Cu2ZnPbS4 (Ama2)

Cu2ZnPbS4 was derived from Cu2ZnSnS4 (I-42m) by rearranging the Cu and Sn atoms into a pattern of space group Ama2, then replacing Sn by Pb.

We optimised the atoms and lattice with plane-wave r2SCAN in VASP, keeping the symmetry. We then ran the hybrid HSE06 (VASP) on the result. For comparison we relaxed it with PBEsol (VASP).

Computing times, on virtual CPUs of a shared Intel Xeon server
Method | k-points | One run
r2SCAN (VASP) | 5×5×5 | not given
r2SCAN (GPAW) | 5×5×5 | 23 min on 8 CPUs
PBEsol (VASP) | 5×5×5 | not given
TPSS (VASP) | 5×5×5 | not given
v2-sregTM (VASP) | 5×5×5 | not given
HSE06 (VASP) | 6×6×6 | not given
One run is the wall time to compute the 16-atom cell from scratch, at fixed geometry with those k-points, plus any analysis of its bands, orbitals and charges, which differs between methods. HSE06 (VASP) takes its exact exchange from every second k-point along each axis.

The formation energy's elemental references include the S8 molecule. HSE06 tends to make a metal's bands too wide and its moments too large, so a GGA is often nearer to measurement. The density of states is a broadened average over interpolated bands, and can be 20% or more from the value at the Fermi level itself.

Method | Formation energy (eV/atom) | Volume per atom (Å³) | Density of states within 0.4 eV of E_F (states/eV per atom)
r2SCAN | −0.429 | 20.57 | 0.44
HSE06 | n/a | n/a | 0.28
PBEsol | −0.335 | 19.96 | 0.41

It has no band gap in r2SCAN, and the states at the Fermi level are mainly Cu d and S p. It has none in HSE06 either.

At 0 K, the machine-learned potential PET-MAD-S 1.6 finds no imaginary vibration in a supercell of 64 atoms.

The crystal is orthorhombic (Ama2). Its primitive cell in POSCAR format:
Cu2ZnPbS4
1.0
0 5.3806 -3.9903
0 5.3806 3.9903
7.665 0 0
S Cu Pb Zn
8 4 2 2
Direct
0.8584 0.3606 0
0.3567 0.8747 0.5
0.3317 0.4314 0.2474
0.9314 0.8317 0.7474
0.3747 0.8567 0
0.8606 0.3584 0.5
0.9314 0.8317 0.2526
0.3317 0.4314 0.7526
0.9788 0.4788 0.25
0.9788 0.4788 0.75
0.4997 0.4934 0
0.9934 0.9997 0.5
0.5329 0.0329 0.75
0.5329 0.0329 0.25
0.0053 0.0017 0
0.5017 0.5053 0.5